Relaxed structures: NiCu2Sn4

Biaxial strain was applied to NiCu2Sn4 in the (0001) plane. Positive strain is tensile. Indices refer to the conventional cell of the ordered crystal (R-3m). The atoms and the rest of the lattice relaxed, so that the only stress is the imposed one.

NiCu2Sn4 (R-3m), relaxed in PBEsol (VASP):
{"group": "R-3m", "cell": {"a": 4.183, "c": 26.516}, "sites": [["Cu", "6c", 0, 0, 0.0932], ["Ni", "3a", 0, 0, 0], ["Sn", "6c", 0, 0, 0.2012], ["Sn", "6c", 0, 0, 0.3745]]}

NiCu2Sn4 (R-3m), -1.5% biaxial strain in the (0001) plane, relaxed in r2SCAN (VASP):
{"group": "R-3m", "cell": {"a": 4.144, "c": 27.044}, "sites": [["Cu", "6c", 0, 0, 0.0926], ["Ni", "3a", 0, 0, 0], ["Sn", "6c", 0, 0, 0.2005], ["Sn", "6c", 0, 0, 0.3743]]}

NiCu2Sn4 (R-3m), -1.5% biaxial strain in the (0001) plane, relaxed in PBEsol (VASP):
{"group": "R-3m", "cell": {"a": 4.12, "c": 26.903}, "sites": [["Cu", "6c", 0, 0, 0.0925], ["Ni", "3a", 0, 0, 0], ["Sn", "6c", 0, 0, 0.2009], ["Sn", "6c", 0, 0, 0.3746]]}

NiCu2Sn4 (R-3m), -3% biaxial strain in the (0001) plane, relaxed in r2SCAN (VASP):
{"group": "R-3m", "cell": {"a": 4.081, "c": 27.461}, "sites": [["Cu", "6c", 0, 0, 0.0918], ["Ni", "3a", 0, 0, 0], ["Sn", "6c", 0, 0, 0.2002], ["Sn", "6c", 0, 0, 0.3745]]}

NiCu2Sn4 (R-3m), -3% biaxial strain in the (0001) plane, relaxed in PBEsol (VASP):
{"group": "R-3m", "cell": {"a": 4.058, "c": 27.341}, "sites": [["Cu", "6c", 0, 0, 0.0916], ["Ni", "3a", 0, 0, 0], ["Sn", "6c", 0, 0, 0.2006], ["Sn", "6c", 0, 0, 0.3747]]}

NiCu2Sn4 (R-3m), -4.5% biaxial strain in the (0001) plane, relaxed in r2SCAN (VASP):
{"group": "R-3m", "cell": {"a": 4.018, "c": 27.992}, "sites": [["Cu", "6c", 0, 0, 0.0907], ["Ni", "3a", 0, 0, 0], ["Sn", "6c", 0, 0, 0.1999], ["Sn", "6c", 0, 0, 0.3745]]}

NiCu2Sn4 (R-3m), -4.5% biaxial strain in the (0001) plane, relaxed in PBEsol (VASP):
{"group": "R-3m", "cell": {"a": 3.995, "c": 27.986}, "sites": [["Cu", "6c", 0, 0, 0.0903], ["Ni", "3a", 0, 0, 0], ["Sn", "6c", 0, 0, 0.2004], ["Sn", "6c", 0, 0, 0.3747]]}

NiCu2Sn4 (R-3m), -4.5% biaxial strain in the (0001) plane, other dimensions held, relaxed in r2SCAN (VASP):
{"group": "R-3m", "cell": {"a": 4.018, "c": 26.657}, "sites": [["Cu", "6c", 0, 0, 0.0926], ["Ni", "3a", 0, 0, 0], ["Sn", "6c", 0, 0, 0.2004], ["Sn", "6c", 0, 0, 0.375]]}

NiCu2Sn4 (R-3m), -4.5% biaxial strain in the (0001) plane, other dimensions held, relaxed in PBEsol (VASP):
{"group": "R-3m", "cell": {"a": 3.995, "c": 26.516}, "sites": [["Cu", "6c", 0, 0, 0.0925], ["Ni", "3a", 0, 0, 0], ["Sn", "6c", 0, 0, 0.2006], ["Sn", "6c", 0, 0, 0.3752]]}
